Relaxed structures from a DFT study of La on In's site in InSb (F-43m)

They can include metastable forms and reference structures, such as a clean host or a free molecule. Learned potentials proposed many of the starting structures, and made any amorphous part.

A periodic cell (In26LaSb27), relaxed in r2SCAN+rVV10:
54
Lattice="9.7811 0 -9.7811 0 9.7811 -9.7811 9.7811 9.7811 0" pbc="T T T"
In 16.198 16.216 -19.266
Sb 10.96 11.012 -18.384
Sb 14.493 14.487 -17.937
Sb 17.919 17.939 -17.716
In 12.809 9.865 -16.532
In 9.792 12.815 -16.524
In 16.288 13.044 -16.296
In 13.034 16.271 -16.31
In 9.811 6.508 -16.185
In 6.496 9.828 -16.174
Sb 14.514 11.407 -14.826
Sb 11.406 14.491 -14.848
Sb 14.667 17.889 -14.671
Sb 11.462 8.2 -14.642
Sb 8.182 11.467 -14.61
Sb 17.914 14.652 -14.65
In 3.393 9.835 -13.059
In 16.262 10.134 -13.082
In 13.044 13.046 -13.053
In 10.088 16.226 -13.141
In 9.841 3.376 -13.016
In 6.549 6.538 -13.011
In 13.147 6.643 -12.972
In 9.806 9.797 -13.01
In 6.602 13.167 -12.97
Sb 11.497 4.968 -11.373
Sb 8.18 8.161 -11.381
Sb 11.44 11.432 -11.375
Sb 4.963 11.474 -11.378
Sb 14.69 14.655 -11.427
Sb 11.628 17.952 -11.412
Sb 14.825 8.245 -11.319
Sb 18.03 11.589 -11.308
Sb 8.241 14.817 -11.325
In 6.556 9.799 -9.753
In 3.038 12.811 -9.772
In 6.54 3.376 -9.72
In 3.377 6.512 -9.746
In 9.818 6.545 -9.743
In 13.105 9.849 -9.713
In 9.84 13.085 -9.722
Sb 8.187 4.966 -8.066
Sb 4.923 8.205 -8.096
Sb 11.443 8.196 -8.119
Sb 8.189 11.435 -8.118
Sb 14.729 11.48 -8.084
Sb 11.458 14.737 -8.104
In 3.314 3.34 -6.467
In 9.851 9.851 -6.454
In 6.592 6.644 -6.415
Sb 4.949 4.977 -4.832
Sb 11.48 11.481 -4.828
Sb 8.244 8.246 -4.737
La 8.626 8.556 -1.153

A periodic cell (In26LaSb27, charge +2), relaxed in r2SCAN+rVV10:
54
Lattice="9.7811 0 -9.7811 0 9.7811 -9.7811 9.7811 9.7811 0" pbc="T T T"
Sb 11.139 11.049 -18.206
Sb 14.537 14.506 -17.934
Sb 17.332 17.844 -17.343
In 9.783 12.86 -16.464
In 12.974 9.879 -16.372
In 16.275 13.043 -16.272
In 9.649 6.57 -16.059
Sb 11.41 14.506 -14.812
Sb 14.672 11.367 -14.67
Sb 14.672 17.821 -14.677
Sb 11.415 8.228 -14.638
Sb 8.189 11.561 -14.507
Sb 17.93 14.511 -14.534
In 13.071 13.045 -13.07
In 6.583 6.479 -12.975
In 13.009 6.561 -13.012
In 9.786 9.801 -12.971
In 16.369 9.871 -12.971
Sb 12 17.846 -12.001
Sb 11.416 4.845 -11.415
Sb 8.187 8.133 -11.378
Sb 14.634 8.222 -11.415
Sb 11.398 11.503 -11.396
Sb 5.063 11.565 -11.362
Sb 14.801 14.516 -11.411
Sb 8.268 15.007 -11.294
Sb 18.193 11.062 -11.147
In 3.498 6.572 -9.898
In 9.787 6.446 -9.777
In 6.598 9.799 -9.771
In 12.979 9.802 -9.781
In 3.099 12.863 -9.776
In 16.46 12.875 -9.788
In 9.786 13.145 -9.774
La 9.77 18.153 -9.788
In 16.066 6.554 -9.664
Sb 11.286 15.031 -8.268
Sb 11.382 8.138 -8.181
Sb 8.173 11.5 -8.156
Sb 14.498 11.579 -8.195
Sb 8.148 4.847 -8.146
Sb 4.933 8.227 -8.14
In 3.166 3.587 -6.61
In 12.981 6.473 -6.587
In 9.787 9.799 -6.575
In 6.557 6.56 -6.544
In 6.266 0.48 -6.278
Sb 11.379 11.57 -5.054
Sb 4.891 5.008 -4.888
Sb 8.154 8.22 -4.918
In 3.517 0.475 -3.504
In 9.91 6.551 -3.493
In 6.609 3.569 -3.172
In 9.777 12.869 -3.102

A periodic cell (In26LaSb27, charge -2), relaxed in r2SCAN+rVV10:
54
Lattice="9.7811 0 -9.7811 0 9.7811 -9.7811 9.7811 9.7811 0" pbc="T T T"
Sb 11.257 11.488 -18.052
Sb 14.665 14.634 -17.917
Sb 17.778 17.961 -17.796
In 13.105 9.998 -16.354
In 16.299 13.018 -16.264
In 19.283 16.157 -16.121
Sb 11.336 8.224 -14.793
Sb 8.138 11.521 -14.665
Sb 14.745 17.839 -14.651
Sb 14.769 11.354 -14.572
Sb 11.467 14.675 -14.629
Sb 17.924 14.439 -14.43
In 13.017 6.658 -13.098
In 9.816 9.897 -13.059
In 6.607 6.485 -12.968
In 13.182 13.094 -13.008
In 16.527 9.866 -12.867
Sb 11.4 4.958 -11.47
Sb 4.907 11.512 -11.48
Sb 8.189 8.239 -11.413
Sb 14.661 8.234 -11.405
Sb 11.439 11.52 -11.383
Sb 8.2 14.815 -11.393
Sb 14.889 14.589 -11.318
Sb 18.419 10.954 -11.009
In 12.772 16.271 -10.568
In 16.478 12.725 -9.853
In 13.008 3.307 -9.814
In 9.742 6.511 -9.781
In 6.457 9.832 -9.806
In 16.24 6.564 -9.741
In 13.023 9.828 -9.735
In 9.77 13.133 -9.723
La 1.279 8.323 -8.797
Sb 4.667 8.129 -8.405
Sb 8.036 4.911 -8.203
Sb 8.14 11.413 -8.155
Sb 11.385 8.149 -8.15
Sb 14.59 11.514 -8.095
Sb 11.342 14.865 -8.107
In 6.353 6.624 -6.678
In 3.148 3.397 -6.516
In 9.76 3.394 -6.538
In 13.041 6.525 -6.531
In 9.749 9.766 -6.49
In 6.419 0.101 -6.427
Sb 8.018 8.137 -4.984
Sb 4.856 4.984 -4.917
Sb 11.431 11.427 -4.94
In 3.376 0.034 -3.377
In 9.806 6.643 -3.356
In 6.556 3.429 -3.255
In 0.054 2.992 -3.034
Sb 10.882 8.901 -2.08

A periodic cell (In26LaSb27, charge -1, atomic moments summing to 0.5 μB), relaxed in r2SCAN+rVV10:
54
Lattice="9.7811 0 -9.7811 0 9.7811 -9.7811 9.7811 9.7811 0" pbc="T T T"
Sb 11.207 11.478 -18.127
Sb 14.639 14.661 -17.927
Sb 17.794 17.956 -17.851
In 13.093 10.131 -16.3
In 16.272 13.046 -16.287
In 19.245 16.14 -16.121
Sb 11.331 8.22 -14.803
Sb 8.107 11.492 -14.703
Sb 11.424 14.671 -14.681
Sb 14.658 17.887 -14.65
Sb 14.793 11.412 -14.521
Sb 17.862 14.469 -14.432
In 13.017 6.657 -13.114
In 9.756 9.861 -13.087
In 6.518 6.519 -12.984
In 13.082 13.092 -13.027
In 16.557 9.893 -12.836
Sb 11.158 18.32 -11.635
Sb 11.398 4.973 -11.487
Sb 4.858 11.502 -11.482
Sb 8.146 8.216 -11.426
Sb 14.682 8.225 -11.437
Sb 11.399 11.469 -11.421
Sb 14.851 14.536 -11.365
Sb 8.151 14.779 -11.431
Sb 18.476 10.997 -10.998
In 13.002 16.271 -10.244
In 12.991 3.328 -9.819
In 9.755 6.538 -9.804
In 16.237 6.548 -9.762
In 13.038 9.825 -9.788
In 6.463 9.858 -9.837
In 16.559 12.783 -9.836
In 9.74 13.102 -9.794
La 1.343 8.297 -8.528
Sb 4.753 8.234 -8.273
Sb 8.068 4.951 -8.196
Sb 11.39 8.18 -8.183
Sb 8.114 11.444 -8.177
Sb 14.651 11.483 -8.167
Sb 11.312 14.785 -8.133
In 3.225 3.371 -6.577
In 9.746 3.353 -6.569
In 6.414 6.637 -6.615
In 13.01 6.541 -6.548
In 9.753 9.804 -6.545
In 16.193 9.826 -6.461
Sb 8.081 8.193 -4.952
Sb 11.399 11.48 -4.98
Sb 4.856 4.983 -4.934
In 9.785 6.595 -3.356
In 13.06 9.865 -3.388
In 6.515 3.379 -3.284
In 0.029 3.05 -3.067

A periodic cell (In26LaSb27, charge +1, atomic moments summing to 0.5 μB), relaxed in r2SCAN+rVV10:
54
Lattice="9.7811 0 -9.7811 0 9.7811 -9.7811 9.7811 9.7811 0" pbc="T T T"
In 12.906 12.918 -19.542
Sb 11.167 11.136 -18.179
Sb 14.543 14.558 -17.924
Sb 17.446 17.709 -17.411
In 12.975 9.876 -16.37
In 9.809 12.921 -16.434
In 16.284 13.064 -16.285
In 9.748 6.509 -16.108
Sb 11.427 14.563 -14.798
Sb 14.659 11.406 -14.681
Sb 14.668 17.952 -14.681
Sb 11.422 8.22 -14.642
Sb 8.187 11.532 -14.576
Sb 17.914 14.579 -14.559
In 13.055 13.062 -13.054
In 6.533 6.549 -13.025
In 13.028 6.566 -13.013
In 9.772 9.806 -13
In 16.347 9.884 -12.993
In 9.767 3.18 -12.933
Sb 11.933 17.72 -11.88
Sb 11.416 4.883 -11.407
Sb 8.166 8.153 -11.392
Sb 14.662 8.215 -11.405
Sb 4.991 11.532 -11.374
Sb 11.406 11.469 -11.405
Sb 14.783 14.578 -11.426
Sb 8.237 14.884 -11.331
Sb 18.124 11.221 -11.216
La 9.678 18.42 -9.877
In 6.629 3.181 -9.793
In 3.456 6.509 -9.806
In 9.782 6.493 -9.778
In 6.564 9.808 -9.782
In 13.007 9.808 -9.77
In 9.787 13.094 -9.772
In 16.124 6.502 -9.713
Sb 11.392 8.158 -8.168
Sb 14.575 11.537 -8.184
Sb 11.34 14.877 -8.22
Sb 8.158 4.881 -8.143
Sb 4.925 8.219 -8.133
Sb 8.157 11.472 -8.148
In 3.212 3.468 -6.567
In 13.025 6.54 -6.543
In 6.556 6.564 -6.526
In 9.795 9.812 -6.549
In 6.369 0.317 -6.37
Sb 11.384 11.534 -4.979
Sb 4.893 4.987 -4.887
Sb 8.163 8.216 -4.893
In 3.42 0.312 -3.41
In 9.864 6.51 -3.436
In 6.577 3.471 -3.205

A periodic cell (In63LaSb64), relaxed in r2SCAN+rVV10:
128
Lattice="-13.0415 0 13.0415 0 13.0415 13.0415 -13.0415 13.0415 0" pbc="T T T"
In -6.526 3.268 3.269
In -9.778 6.522 3.265
In -3.279 6.539 3.258
In -13.051 9.711 3.342
In -16.382 13.029 3.353
Sb -4.891 4.901 4.899
Sb -8.145 8.153 4.897
Sb -11.407 11.417 4.866
Sb -14.679 14.671 4.88
In -0.083 6.381 6.377
In -6.656 12.986 6.388
In -9.841 16.258 6.435
In -3.279 3.245 6.523
In -9.771 3.269 6.517
In -6.507 6.54 6.533
In -9.801 9.774 6.514
In -13.069 13.006 6.498
Sb -11.441 8.131 8.124
Sb -14.695 11.383 8.135
Sb -17.957 14.633 8.124
Sb -11.436 14.65 8.128
Sb -8.14 4.902 8.15
Sb -4.874 8.177 8.166
Sb -8.159 11.391 8.161
Sb -14.701 17.926 8.169
In -13.033 3.335 9.738
In -22.726 13.035 9.705
In -6.583 16.29 9.75
In -6.511 3.25 9.76
In -9.783 6.538 9.762
In -3.228 6.585 9.809
In -13.063 9.756 9.766
In -6.457 9.832 9.808
In -16.32 13.017 9.763
In -9.801 13.034 9.769
In -13.052 16.28 9.769
In -9.789 19.501 9.758
Sb -11.385 4.888 11.411
Sb -14.69 8.123 11.393
Sb -8.147 8.185 11.382
Sb -17.947 11.383 11.388
Sb -11.431 11.395 11.393
Sb -4.777 11.452 11.447
Sb -8.159 14.644 11.413
Sb -21.194 14.676 11.404
Sb -14.688 14.651 11.394
Sb -17.909 17.929 11.383
Sb -11.435 17.918 11.411
Sb -14.635 21.304 11.443
La -1.153 11.826 11.891
In -6.667 6.377 12.958
In -13.062 6.491 13.021
In -22.741 9.715 13.035
In -16.317 9.756 13.02
In -9.8 9.774 13.031
In -19.582 13.007 13.015
In -13.056 13.024 13.027
In -16.312 16.28 13.032
In -9.789 16.288 13.04
In -6.535 19.523 13.019
In -16.348 3.336 13.051
In -6.486 13.057 13.058
In -23.056 16.055 13.064
In -13.031 19.584 13.052
In -16.43 22.707 13.286
Sb -24.899 14.242 14.226
Sb -17.959 8.132 14.642
Sb -11.433 8.136 14.649
Sb -8.158 11.413 14.646
Sb -17.953 14.65 14.648
Sb -21.345 17.785 14.577
Sb -14.671 17.919 14.649
Sb -14.672 4.888 14.698
Sb -21.215 11.419 14.678
Sb -14.691 11.395 14.653
Sb -11.424 14.653 14.66
Sb -4.875 14.688 14.694
Sb -8.164 17.921 14.673
Sb -18.105 21.008 14.692
Sb -11.402 21.205 14.682
Sb -14.732 24.403 14.86
In -23.058 13.102 16.067
In -26.058 16.058 16.068
In -9.842 6.426 16.241
In -19.648 16.257 16.242
In -6.592 9.734 16.283
In -19.568 9.775 16.285
In -13.05 9.775 16.283
In -16.313 13.034 16.284
In -9.787 13.034 16.296
In -13.043 16.288 16.295
In -16.327 19.499 16.295
Sb -21.334 14.601 17.791
Sb -24.548 17.788 17.782
Sb -14.7 8.186 17.935
Sb -17.922 11.393 17.926
Sb -11.436 11.414 17.925
Sb -14.669 14.644 17.926
Sb -8.158 14.668 17.925
Sb -18.001 17.879 17.878
Sb -11.41 17.921 17.922
Sb -21.253 21.111 17.872
Sb -14.716 21.123 17.942
Sb -18.001 24.383 17.932
In -9.799 9.735 19.491
In -6.549 13.004 19.535
In -16.334 16.289 19.501
In -19.6 19.525 19.526
In -16.274 9.834 19.627
In -13.023 13.058 19.598
In -13.065 19.522 19.55
In -16.326 22.788 19.555
Sb -18.084 14.691 21.041
Sb -24.432 21.011 21.022
Sb -21.248 17.88 21.125
Sb -14.718 17.912 21.148
Sb -21.194 24.384 21.125
Sb -11.388 14.689 21.21
Sb -17.964 21.149 21.162
Sb -14.633 11.453 21.307
In -16.378 13.322 22.746
In -25.829 22.716 22.698
In -16.324 19.542 22.801
In -19.571 22.789 22.799
Sb -17.979 17.914 24.407
Sb -21.184 21.126 24.411
Sb -24.263 24.415 24.401
Sb -14.646 14.826 24.48

A periodic cell (In63LaSb64), relaxed in r2SCAN+rVV10:
128
Lattice="-13.0415 0 13.0415 0 13.0415 13.0415 -13.0415 13.0415 0" pbc="T T T"
In -6.526 3.266 3.268
In -9.779 6.52 3.264
In -3.277 6.537 3.258
In -13.047 9.708 3.345
In -16.384 13.034 3.353
Sb -4.892 4.898 4.897
Sb -8.147 8.152 4.894
Sb -11.402 11.412 4.871
Sb -14.677 14.676 4.879
In -0.072 6.383 6.383
In -6.652 12.986 6.391
In -9.835 16.257 6.442
In -3.277 3.246 6.524
In -9.773 3.267 6.517
In -6.511 6.535 6.529
In -9.795 9.775 6.518
In -13.072 13.007 6.495
Sb -8.142 4.899 8.149
Sb -11.438 8.133 8.126
Sb -14.696 11.382 8.133
Sb -17.955 14.635 8.126
Sb -11.438 14.647 8.124
Sb -4.877 8.173 8.163
Sb -8.156 11.392 8.165
Sb -14.7 17.926 8.169
In -13.029 3.34 9.729
In -22.726 13.038 9.703
In -6.511 3.251 9.763
In -9.783 6.537 9.764
In -3.229 6.584 9.808
In -13.065 9.756 9.765
In -6.458 9.827 9.811
In -16.321 13.017 9.762
In -9.804 13.035 9.768
In -13.051 16.279 9.768
In -6.581 16.29 9.753
In -9.789 19.498 9.756
Sb -11.386 4.888 11.41
Sb -14.692 8.122 11.392
Sb -8.148 8.18 11.386
Sb -17.949 11.383 11.388
Sb -11.431 11.393 11.39
Sb -4.773 11.449 11.442
Sb -8.161 14.645 11.41
Sb -21.197 14.681 11.405
Sb -14.69 14.651 11.393
Sb -17.909 17.93 11.384
Sb -11.436 17.917 11.41
Sb -14.639 21.304 11.439
La -1.163 11.849 11.883
In -6.662 6.38 12.969
In -13.064 6.49 13.02
In -22.739 9.711 13.04
In -16.318 9.757 13.019
In -9.802 9.774 13.031
In -19.586 13.009 13.013
In -13.06 13.022 13.024
In -6.491 13.049 13.049
In -16.314 16.28 13.033
In -9.791 16.288 13.039
In -6.536 19.528 13.023
In -13.037 19.586 13.046
In -16.358 3.34 13.054
In -23.05 16.067 13.075
In -16.431 22.702 13.286
Sb -24.873 14.244 14.25
Sb -17.957 8.133 14.645
Sb -11.434 8.134 14.649
Sb -8.16 11.41 14.646
Sb -17.956 14.648 14.647
Sb -21.338 17.785 14.59
Sb -14.672 17.918 14.647
Sb -14.673 4.887 14.696
Sb -21.21 11.414 14.683
Sb -14.693 11.393 14.652
Sb -11.426 14.651 14.657
Sb -4.884 14.681 14.687
Sb -8.163 17.92 14.671
Sb -18.106 21.008 14.695
Sb -11.404 21.2 14.68
Sb -14.734 24.397 14.867
In -23.047 13.094 16.079
In -26.047 16.069 16.074
In -9.838 6.434 16.245
In -19.642 16.256 16.249
In -6.589 9.739 16.285
In -19.564 9.776 16.29
In -13.051 9.774 16.282
In -16.314 13.036 16.282
In -9.788 13.034 16.295
In -13.044 16.288 16.293
In -16.329 19.497 16.294
Sb -21.33 14.605 17.795
Sb -24.534 17.787 17.787
Sb -14.697 8.18 17.935
Sb -17.917 11.393 17.929
Sb -11.437 11.411 17.924
Sb -14.671 14.645 17.924
Sb -8.159 14.667 17.924
Sb -17.998 17.88 17.883
Sb -11.412 17.919 17.921
Sb -21.246 21.112 17.877
Sb -14.719 21.124 17.942
Sb -17.998 24.385 17.936
In -9.797 9.739 19.494
In -6.547 13.008 19.538
In -16.332 16.288 19.502
In -19.596 19.525 19.529
In -13.062 19.526 19.55
In -16.271 9.828 19.625
In -13.031 13.05 19.594
In -16.328 22.788 19.556
Sb -18.091 14.694 21.035
Sb -24.427 21.011 21.021
Sb -21.241 17.88 21.127
Sb -14.719 17.917 21.145
Sb -21.19 24.385 21.128
Sb -11.393 14.684 21.202
Sb -17.964 21.148 21.161
Sb -14.638 11.451 21.31
In -16.394 13.309 22.73
In -25.831 22.711 22.696
In -16.325 19.543 22.8
In -19.569 22.788 22.798
Sb -14.684 14.85 24.442
Sb -17.981 17.92 24.407
Sb -21.185 21.126 24.407
Sb -24.258 24.409 24.4

A periodic cell (In26LaSb27), relaxed in r2SCAN+rVV10:
54
Lattice="9.7811 0 -9.7811 0 9.7811 -9.7811 9.7811 9.7811 0" pbc="T T T"
In 16.458 16.467 -19.463
In 13.074 13.12 -19.225
Sb 18.243 18.263 -18.233
Sb 11.218 11.275 -17.882
Sb 14.794 14.782 -17.87
In 19.479 16.461 -16.458
In 16.474 19.534 -16.471
In 12.982 9.76 -16.268
In 16.253 12.971 -16.268
In 9.719 13.004 -16.227
Sb 14.852 17.828 -14.864
Sb 17.854 14.785 -14.816
Sb 11.405 14.609 -14.673
Sb 11.364 8.099 -14.643
Sb 8.071 11.388 -14.606
Sb 14.631 11.361 -14.641
In 13.221 19.279 -13.221
In 19.216 13.135 -13.092
In 9.78 16.219 -13.051
In 6.516 6.495 -13
In 12.999 6.489 -12.993
In 9.757 9.761 -13.031
In 16.261 9.764 -12.987
In 13.013 12.996 -13.013
In 6.468 13.051 -12.968
Sb 11.365 4.79 -11.38
Sb 8.138 8.127 -11.38
Sb 14.645 8.102 -11.361
Sb 4.8 11.372 -11.379
Sb 11.378 11.378 -11.381
Sb 14.673 14.613 -11.415
Sb 8.124 14.671 -11.358
Sb 11.471 17.787 -11.45
Sb 17.855 11.313 -11.238
In 13.033 9.765 -9.758
In 9.762 13.024 -9.758
In 13.068 16.209 -9.763
In 9.735 6.454 -9.74
In 6.477 9.739 -9.748
In 16.216 13.021 -9.707
Sb 8.096 4.858 -8.091
Sb 4.84 8.117 -8.12
Sb 11.374 8.128 -8.149
Sb 8.121 11.384 -8.133
Sb 14.606 11.386 -8.067
Sb 11.367 14.66 -8.117
In 3.203 3.27 -6.452
In 6.491 6.527 -6.475
In 12.986 6.491 -6.519
In 9.741 9.74 -6.488
Sb 4.859 4.883 -4.846
Sb 8.13 8.123 -4.83
Sb 11.368 11.372 -4.809
La 1.427 1.317 -1.455

A periodic cell (In26LaSb27), relaxed in r2SCAN+rVV10:
54
Lattice="9.7811 0 -9.7811 0 9.7811 -9.7811 9.7811 9.7811 0" pbc="T T T"
In 16.209 16.238 -19.302
Sb 10.905 10.978 -18.402
Sb 14.477 14.503 -17.971
Sb 17.885 17.887 -17.647
In 12.758 9.834 -16.539
In 9.744 12.781 -16.52
In 16.24 13.039 -16.31
In 12.997 16.241 -16.306
In 9.814 6.476 -16.152
In 6.454 9.813 -16.133
Sb 14.479 11.387 -14.829
Sb 11.341 14.489 -14.832
Sb 17.879 14.638 -14.667
Sb 14.633 17.857 -14.669
Sb 11.45 8.175 -14.62
Sb 8.15 11.447 -14.584
In 9.838 3.391 -13.057
In 3.387 9.83 -13.072
In 16.221 10.062 -13.085
In 12.989 13.025 -13.051
In 10.012 16.224 -13.097
In 13.151 6.621 -12.952
In 9.767 9.755 -13.003
In 16.281 16.276 -13.008
In 6.592 13.163 -12.924
Sb 11.469 4.954 -11.372
Sb 8.134 8.119 -11.382
Sb 11.4 11.393 -11.363
Sb 4.939 11.453 -11.361
Sb 17.931 11.646 -11.405
Sb 14.65 14.613 -11.417
Sb 11.708 17.853 -11.444
Sb 14.811 8.242 -11.309
Sb 8.237 14.819 -11.282
In 12.783 3.013 -9.773
In 6.499 3.35 -9.7
In 3.38 6.448 -9.691
In 9.778 6.518 -9.736
In 6.519 9.755 -9.742
In 13.072 9.809 -9.708
In 9.805 13.044 -9.708
Sb 8.152 4.94 -8.055
Sb 4.899 8.174 -8.061
Sb 11.407 8.163 -8.116
Sb 8.143 11.407 -8.112
Sb 14.696 11.438 -8.07
Sb 11.425 14.692 -8.081
In 3.292 3.301 -6.453
In 9.804 9.813 -6.461
In 6.565 6.604 -6.374
Sb 4.925 4.932 -4.808
Sb 11.445 11.446 -4.836
Sb 8.216 8.231 -4.719
La 8.793 8.729 -0.983

A periodic cell (In63LaSb64), relaxed in r2SCAN+rVV10:
128
Lattice="-13.0415 0 13.0415 0 13.0415 13.0415 -13.0415 13.0415 0" pbc="T T T"
In -6.496 6.515 0.019
In -6.497 3.291 3.288
In -9.748 6.542 3.289
In -13.02 9.714 3.374
In -16.379 13.059 3.388
Sb -4.863 4.924 4.919
Sb -8.118 8.181 4.916
Sb -11.384 11.433 4.889
Sb -14.661 14.694 4.906
In -0.023 6.415 6.405
In -9.744 3.292 6.535
In -13.015 6.53 6.532
In -16.305 9.765 6.537
In -9.753 9.815 6.54
In -13.05 13.024 6.516
In -19.548 13.06 6.531
In -6.484 6.56 6.551
In -16.277 16.335 6.553
Sb -11.416 14.671 8.138
Sb -8.116 4.926 8.171
Sb -11.393 8.172 8.155
Sb -4.848 8.201 8.178
Sb -14.676 11.406 8.156
Sb -8.119 11.437 8.182
Sb -17.919 14.688 8.162
Sb -14.659 17.971 8.196
In -13.005 3.387 9.711
In -22.692 13.066 9.7
In -16.303 6.529 9.776
In -9.739 6.571 9.794
In -13.036 9.787 9.785
In -6.424 9.863 9.823
In -16.297 13.042 9.786
In -9.778 13.064 9.785
In -19.526 16.337 9.802
In -13.026 16.302 9.784
In -6.559 16.32 9.765
In -9.763 19.522 9.772
In -16.24 19.665 9.834
Sb -11.37 4.92 11.415
Sb -14.671 8.155 11.405
Sb -8.104 8.216 11.411
Sb -17.927 11.405 11.406
Sb -11.405 11.424 11.411
Sb -21.173 14.697 11.418
Sb -14.665 14.678 11.413
Sb -8.136 14.675 11.427
Sb -11.408 17.939 11.426
Sb -17.881 17.975 11.417
Sb -4.746 11.487 11.468
Sb -14.602 21.338 11.472
La -0.988 12.008 12.04
In -6.629 6.421 13.012
In -13.046 6.518 13.029
In -16.293 9.785 13.041
In -9.774 9.797 13.046
In -19.567 13.024 13.03
In -13.031 13.053 13.044
In -16.294 16.304 13.049
In -16.354 3.37 13.07
In -22.696 9.7 13.061
In -6.479 13.07 13.068
In -23.047 16.079 13.053
In -9.762 16.315 13.059
In -13.015 19.595 13.064
In -16.383 22.758 13.274
Sb -24.89 14.261 14.224
Sb -21.332 17.803 14.585
Sb -14.657 4.913 14.702
Sb -17.922 8.166 14.681
Sb -11.409 8.153 14.659
Sb -21.19 11.429 14.694
Sb -14.665 11.423 14.669
Sb -8.139 11.433 14.671
Sb -17.94 14.673 14.659
Sb -11.399 14.683 14.678
Sb -4.863 14.701 14.706
Sb -14.655 17.941 14.671
Sb -8.134 17.946 14.693
Sb -18.059 21.067 14.708
Sb -11.381 21.212 14.7
Sb -14.736 24.402 14.936
In -23.053 13.098 16.065
In -26.064 16.073 16.074
In -9.823 6.442 16.256
In -16.281 6.563 16.331
In -19.534 9.813 16.323
In -13.02 9.798 16.291
In -6.566 9.765 16.312
In -16.291 13.066 16.293
In -9.764 13.063 16.314
In -19.639 16.277 16.254
In -13.019 16.317 16.314
In -16.309 19.528 16.313
Sb -21.326 14.611 17.787
Sb -24.532 17.798 17.787
Sb -11.407 11.433 17.938
Sb -14.649 14.676 17.939
Sb -8.13 14.693 17.944
Sb -17.988 17.902 17.887
Sb -11.385 17.948 17.944
Sb -21.231 21.13 17.886
Sb -14.655 8.209 17.958
Sb -17.887 11.433 17.954
Sb -14.693 21.139 17.969
Sb -17.985 24.413 17.973
In -19.664 13.04 19.447
In -9.764 9.765 19.51
In -22.86 16.273 19.48
In -16.31 16.324 19.513
In -19.58 19.544 19.541
In -16.239 9.855 19.639
In -13.008 13.073 19.599
Sb -18.046 14.72 21.067
Sb -21.23 17.897 21.133
Sb -14.697 17.966 21.142
Sb -24.405 21.06 21.057
Sb -21.152 24.416 21.135
Sb -11.371 14.708 21.211
Sb -17.947 21.169 21.177
Sb -14.603 11.481 21.326
In -25.838 22.75 22.73
In -16.353 13.304 22.757
In -19.548 22.81 22.817
Sb -14.678 14.924 24.426
Sb -17.967 17.953 24.423
Sb -21.143 21.129 24.428
Sb -24.17 24.387 24.38

A periodic cell (In26LaSb27), relaxed in r2SCAN+rVV10:
54
Lattice="9.7811 0 -9.7811 0 9.7811 -9.7811 9.7811 9.7811 0" pbc="T T T"
In 16.232 16.209 -19.347
Sb 10.938 10.997 -18.411
Sb 14.507 14.49 -17.979
Sb 17.851 17.838 -17.615
In 12.821 9.845 -16.556
In 9.804 12.826 -16.519
In 6.474 9.842 -16.169
Sb 14.526 11.406 -14.849
Sb 11.393 14.53 -14.84
Sb 17.928 14.637 -14.685
Sb 14.653 17.878 -14.694
Sb 11.498 8.188 -14.644
Sb 8.196 11.454 -14.623
In 9.871 3.383 -13.063
In 6.554 6.516 -13.061
In 3.392 9.831 -13.079
In 16.257 10.055 -13.112
In 13.038 13.032 -13.092
In 10.038 16.272 -13.099
In 13.177 6.611 -12.98
In 9.81 9.77 -13.034
In 6.619 13.161 -12.99
Sb 14.689 14.643 -11.472
Sb 11.509 4.949 -11.389
Sb 8.177 8.135 -11.419
Sb 11.437 11.422 -11.41
Sb 4.977 11.461 -11.398
Sb 17.917 11.694 -11.425
Sb 11.717 17.91 -11.43
Sb 14.845 8.236 -11.338
Sb 8.257 14.822 -11.337
In 9.814 6.525 -9.777
In 6.556 9.766 -9.785
In 13.09 9.817 -9.763
In 3.052 12.787 -9.794
In 9.826 13.06 -9.757
In 6.497 3.402 -9.715
In 3.413 6.465 -9.732
Sb 11.432 8.181 -8.155
Sb 8.176 11.417 -8.153
Sb 8.193 4.952 -8.089
Sb 4.951 8.181 -8.094
Sb 14.713 11.446 -8.126
Sb 11.463 14.688 -8.125
In 13.036 6.479 -6.571
In 3.315 3.283 -6.489
In 9.822 9.82 -6.495
In 6.51 13.042 -6.549
In 0.094 6.472 -6.393
In 6.611 6.603 -6.41
Sb 4.943 4.934 -4.861
Sb 11.46 11.445 -4.864
Sb 8.239 8.244 -4.742
La 8.849 8.85 -0.893
